Relaxed structures: FeCo2InN

In FeCo2InN, one N atom in 6 was replaced by O or P. All runs used one cell of 30 atoms, in which the atoms and the lattice relaxed.

O substituting for N in FeCo2InN (P4/mmm), 1 in 6, spin-polarized, relaxed in PBEsol:
{"group": "C2/m", "cell": {"a": 10.78, "b": 7.614, "c": 8.524, "beta": 108.44}, "sites": [["Co", "2a", 0, 0, 0], ["Co", "2b", 0, 0.5, 0], ["Co", "4h", 0, 0.2564, 0.5], ["Co", "4i", 0.1668, 0.5, 0.6671], ["Co", "4i", 0.1715, 0, 0.6716], ["Co", "8j", 0.1664, 0.25, 0.1655], ["Fe", "4i", 0.0831, 0.5, 0.3323], ["Fe", "4i", 0.0847, 0, 0.3302], ["Fe", "4i", 0.25, 0.5, 0.9995], ["In", "4f", 0.25, 0.25, 0.5], ["In", "8j", 0.0836, 0.2503, 0.8336], ["N", "2d", 0, 0.5, 0.5], ["N", "4i", 0.1663, 0, 0.167], ["N", "4i", 0.1665, 0.5, 0.1663], ["O", "2c", 0, 0, 0.5]]}

O substituting for N in FeCo2InN (P4/mmm), 1 in 6, spin-polarized, relaxed in r2SCAN (doubtful):
{"group": "C2/m", "cell": {"a": 10.885, "b": 7.772, "c": 8.561, "beta": 107.47}, "sites": [["Co", "2a", 0, 0, 0], ["Co", "2b", 0, 0.5, 0], ["Co", "4h", 0, 0.2572, 0.5], ["Co", "4i", 0.1665, 0.5, 0.6668], ["Co", "4i", 0.1721, 0, 0.6706], ["Co", "8j", 0.1664, 0.2502, 0.1673], ["Fe", "4i", 0.0833, 0, 0.3311], ["Fe", "4i", 0.0839, 0.5, 0.3326], ["Fe", "4i", 0.2485, 0, 0.0009], ["In", "4f", 0.25, 0.25, 0.5], ["In", "8j", 0.084, 0.251, 0.8341], ["N", "2d", 0, 0.5, 0.5], ["N", "4i", 0.1653, 0, 0.169], ["N", "4i", 0.1673, 0.5, 0.1632], ["O", "2c", 0, 0, 0.5]]}

P substituting for N in FeCo2InN (P4/mmm), 1 in 6, spin-polarized, relaxed in PBEsol:
{"group": "C2/m", "cell": {"a": 10.939, "b": 7.716, "c": 8.577, "beta": 108.71}, "sites": [["Co", "2a", 0, 0, 0], ["Co", "2b", 0, 0.5, 0], ["Co", "4h", 0, 0.2673, 0.5], ["Co", "4i", 0.1649, 0.5, 0.6717], ["Co", "4i", 0.1857, 0, 0.6745], ["Co", "8j", 0.1655, 0.2493, 0.162], ["Fe", "4i", 0.0798, 0.5, 0.3304], ["Fe", "4i", 0.0978, 0, 0.3224], ["Fe", "4i", 0.2456, 0.5, 0.0012], ["In", "4f", 0.25, 0.25, 0.5], ["In", "8j", 0.0824, 0.2437, 0.8299], ["N", "2d", 0, 0.5, 0.5], ["N", "4i", 0.158, 0.5, 0.1615], ["N", "4i", 0.1713, 0, 0.1569], ["P", "2c", 0, 0, 0.5]]}

P substituting for N in FeCo2InN (P4/mmm), 1 in 6, spin-polarized, relaxed in r2SCAN (doubtful):
{"group": "C2/m", "cell": {"a": 11.031, "b": 7.862, "c": 8.676, "beta": 107.85}, "sites": [["Co", "2a", 0, 0, 0], ["Co", "2b", 0, 0.5, 0], ["Co", "4h", 0, 0.2659, 0.5], ["Co", "4i", 0.1661, 0.5, 0.6692], ["Co", "4i", 0.1809, 0, 0.6799], ["Co", "8j", 0.1653, 0.2493, 0.1627], ["Fe", "4i", 0.0805, 0.5, 0.3332], ["Fe", "4i", 0.0956, 0, 0.3153], ["Fe", "4i", 0.2426, 0.5, 0.0041], ["In", "4f", 0.25, 0.25, 0.5], ["In", "8j", 0.083, 0.2454, 0.831], ["N", "2d", 0, 0.5, 0.5], ["N", "4i", 0.1562, 0.5, 0.1651], ["N", "4i", 0.1736, 0, 0.152], ["P", "2c", 0, 0, 0.5]]}
